Hexagonal Sc3Pd2Zn3Si from first principles

Sc3Pd2Zn3Si was derived from Sc3Pd2Al3Si (P-62m) by replacing Al by Zn.

Method
Our DFT code relaxed the cell in PBEsol, with our DFT code's soft PAW datasets, plane waves to 420 eV, Gaussian smearing of 0.1 eV. A copy was also relaxed with the hybrid HSE06 (our DFT code) and the machine-learned potential PET-OMAD-S.

Computing times, on virtual CPUs of a shared AMD EPYC server
Method | k-points | One run
PBEsol (our DFT code) | 5×5×8 | 22 s on 1 CPU
r2SCAN (our DFT code) | 5×5×8 | 52 s on 1 CPU
TM (VASP) | 5×5×8 | not given
HSE06 (our DFT code) | 5×5×8 | 80 s on 4 CPUs
PET-OMAD-S | n/a | under 1 s on 1 CPU
One run is the wall time to compute the 9-atom cell from scratch, at fixed geometry with those k-points, plus any analysis of its bands, orbitals and charges, which differs between methods.

PBEsol: This metal's shear constants change too much with the k-mesh or smearing to give. The resistivity is only the part that phonons cause in a perfect, ordered crystal, by the Boltzmann equation with harmonic phonons and no thermal expansion. In tests, half of 74 compounds measured 1.1 to 2 times r2SCAN's value, or 1.2 to 2.1 times PBEsol's, in part from their defects. A quarter measured more, carbides often several times as much, and a few about a third less than was computed. The mean over directions is the inverse of the mean conductivity, and is near a polycrystal's value. HSE06 tends to make a metal's bands too wide and its moments too large, so a GGA is often nearer to measurement.

Structure
The crystal is hexagonal (P-62m). Its primitive cell in extended XYZ format, in Å:
9
Lattice="7.0677 0 0 -3.5338 6.1208 0 0 0 3.4479" pbc="T T T"
Zn -0.916 1.586 1.724
Zn 1.832 0 1.724
Zn 2.618 4.535 1.724
Si 0 0 0
Sc -2.127 3.684 0
Sc 4.254 0 0
Sc 1.407 2.437 0
Pd 3.534 2.04 1.724
Pd 0 4.081 1.724

Properties
Property | Method and value
Formation energy (eV/atom) | PBEsol gives −0.655, HSE06 gives −0.719, PET-OMAD-S gives −0.658
Volume per atom (Å³) | PBEsol gives 16.57, HSE06 gives 17.23, PET-OMAD-S gives 16.61
Resistivity from phonons at 300 K (mean over directions), in μΩ cm | PBEsol gives 26.8
Bulk modulus (GPa) | PET-OMAD-S gives 101

It has no band gap in PBEsol. It has none in HSE06 either.

Stability
At 0 K, PBEsol finds no imaginary vibration in a supercell of 144 atoms.